Crystal record: La4Mn3O12 (R-3)

The starting structure is that of La4Ti3O12 (R-3), with Ti replaced by Mn.

VASP relaxed the atoms and the lattice in PBE+U, with PBE PAW potentials (O, Mn_pv, La), a 520 eV cutoff, Gaussian smearing of 0.05 eV, U = 3.9 eV on Mn d and 5×5×5 k-points along the computed cell's own vectors. r2SCAN was run once at that geometry, with no U, from the same starting spins. The spins are collinear and spin–orbit coupling is left out, so no moment has an orbital part. An atom's moment is the part within a sphere round it, so the atoms' moments needn't add up to the cell's. In a test, such moments on V to Ni lay typically 0.2 to 0.4 μB from measured ordered moments. In a test, a search of spin orders like the one below ended with antiparallel spins for three in four known antiferromagnets, and with parallel ones for seven in eight ferromagnets.

Computing times, on virtual CPUs of a shared Intel Xeon server
Method | k-points | Work | Runs | Total CPU time
PBE+U (VASP) | 5×5×5 | 1 cell of 19 atoms, relaxed | 4 | 3.1 h
r2SCAN (VASP) | 5×5×5 | 1 cell of 19 atoms, fixed geometry | 1 | 97 min
A total includes any relaxation, mostly from another method's geometry, and further runs for band edges, spin states, other properties or references, whose cells and meshes can differ.

The PBE+U formation energy is against the pure elements, each relaxed by the same method but with no U on Mn. It includes the fitted corrections of Wang et al. (2021) that the Materials Project uses: −0.687 eV for each O and −1.668 eV for each Mn. In a test on known compounds, such values lay typically 0.05 eV per atom from measured enthalpies, and over 0.18 in one case of ten. It doesn't show whether the crystal is stable against other compounds.

The crystal is trigonal, R-3 (No. 148, hexagonal axes), with a = 5.492 Å, c = 26.263 Å. These and the sites are of the conventional cell, and the computed one has 19 atoms.

Element | Site | Position | Spin moment in PBE+U (μB) | Spin moment in r2SCAN (μB)
O | 18f | 0.1092, 0.3283, 0.2120 | −0.05 | 0.01
O | 18f | 0.1113, 0.3306, 0.0411 | −0.03 | 0.02
Mn | 3a | 0, 0, 0 | 3.10 | 2.84
Mn | 6c | 0, 0, 0.4213 | 3.06 | 2.80
La | 6c | 0, 0, 0.1321 | 0.02 | 0.02
La | 6c | 0, 0, 0.2880 | 0.02 | 0.02

Property | Method and value
Net spin moment of the 19-atom cell | PBE+U gives 9.00 μB, r2SCAN gives 9.00 μB
Formation energy | PBE+U gives −2.956 eV/atom
Volume | PBE+U gives 12.04 Å³ per atom

In PBE+U the state given has parallel spins, and a gap at the computed k-points. Its spins started with sizes of 5 μB on Mn. The crystal was first relaxed from a start with parallel spins, and two other patterns of signs were then tried at that geometry. The first state is the one given. The nearest other had antiparallel spins that don't cancel, with a net moment of 3.00 μB for this cell, and lay 5 meV per atom of Mn above it. So small a difference leaves the true order open. The relaxation kept the symmetry of the atoms and their starting spins. Any distortions of under 0.02 Å were then averaged out.